CoZnOTe (P3m1)

CoZnOTe was derived from CoZnOS (P3m1; itself made from ZnO by substitution) by replacing S by Te.

VASP relaxed the cell in PBEsol, with PBE PAW potentials (O, Co, Zn, Te), a 520 eV cutoff, Gaussian smearing of 0.1 eV. That geometry also served for PBE+U (GPAW; U = 3.3 eV on Co 3d) and SCAN (VASP). A copy was also relaxed with the machine-learned potential CHGNet 0.3.0.

Computing times, on virtual CPUs of a shared server
Method | k-points | One run
PBEsol (VASP) | 12×12×6 | not given
PBE+U (GPAW) | 12×12×6 | 5.2 min on 4 CPUs
SCAN (VASP) | 12×12×6 | not given
CHGNet 0.3.0 | n/a | under 1 s on 1 CPU
One run is the wall time to compute the 4-atom cell from scratch, at fixed geometry with those k-points, plus any analysis of its bands, orbitals and charges, which differs between methods.

The Fermi velocity is from interpolated bands, which at times puts it 10 to 20% too low. The density of states is a broadened average over interpolated bands, and can be 20% or more from the value at the Fermi level itself. Bulk CoZnOTe was computed with parallel spins. At its relaxed geometry under PBEsol, the lower of two antiparallel starts ends about 20 meV per magnetic atom higher, and no other order was tried.

The crystal is trigonal, P3m1 (No. 156), with a = 3.493 Å, c = 6.467 Å. Its sites are O 1a (0, 0, 0.388); Te 1b (1/3, 2/3, 0.836); Co 1b (1/3, 2/3, 0.441); Zn 1a (0, 0, 0.095).

Property | Method and value
Formation energy (eV/atom) | PBEsol gives −0.177
Spin moment per atom (μB) | PBEsol gives 0.60, PBE+U gives 0.66, SCAN gives 0.64
Volume per atom (Å³) | PBEsol gives 17.08, CHGNet 0.3.0 gives 18.52
Bulk modulus (GPa) | CHGNet 0.3.0 gives 41
Density of states at E_F (states/eV per atom) | PBEsol gives 0.72, PBE+U gives 0.49, SCAN gives 0.39
Mean Fermi velocity (10⁵ m/s) | PBEsol gives 2.9, PBE+U gives 3.5, SCAN gives 4.3

It has no band gap in PBEsol, and the states at the Fermi level are mainly Co d.

At 0 K, CHGNet 0.3.0 finds no imaginary vibration in a supercell of 32 atoms.